Relaxed structures: Au3Ag2In2

Films of Au3Ag2In2 were cut with (001) or (100) faces. Each has the bulk's composition, and bare surfaces. Indices refer to the conventional cell of the ordered crystal (C2/m). The in-plane lattice was held at the bulk's, and all atoms relaxed.

The (001) surface of Au3Ag2In2 (C2/m), 12.9 Å film, relaxed in PBEsol (VASP):
14
Lattice="3.0868 0 0 -1.5434 6.539 0 0 0 25.0797" pbc="T T F"
Au 0 3.248 6.573
Ag 1.543 1.174 7.741
In 1.543 5.314 7.667
Au 0 3.068 9.361
Ag 1.543 5.089 10.603
In 1.543 1.064 10.753
Au 0 3.076 12.184
Au 0 5.824 12.895
In 0 1.297 14.327
Ag 1.543 3.812 14.476
Au 0 5.832 15.718
Ag 0 1.188 17.339
In 1.543 3.587 17.413
Au 0 5.653 18.507

The (100) surface of Au3Ag2In2 (C2/m), 11.8 Å film, relaxed in PBEsol (VASP):
14
Lattice="3.0868 0 0 0 7.159 0 0 0 23.6525" pbc="T T F"
In 0 3.496 6.58
Au 1.543 1.407 7.641
Ag 0 6.232 7.572
Au 1.543 4.273 8.94
Ag 0 2.172 10.018
Au 1.543 6.922 9.959
In 0 4.908 11.321
In 1.543 1.23 12.331
Ag 1.543 3.967 13.635
Au 0 6.375 13.694
Au 0 1.865 14.712
Au 0 4.731 16.011
Ag 1.543 7.065 16.081
In 1.543 2.642 17.072
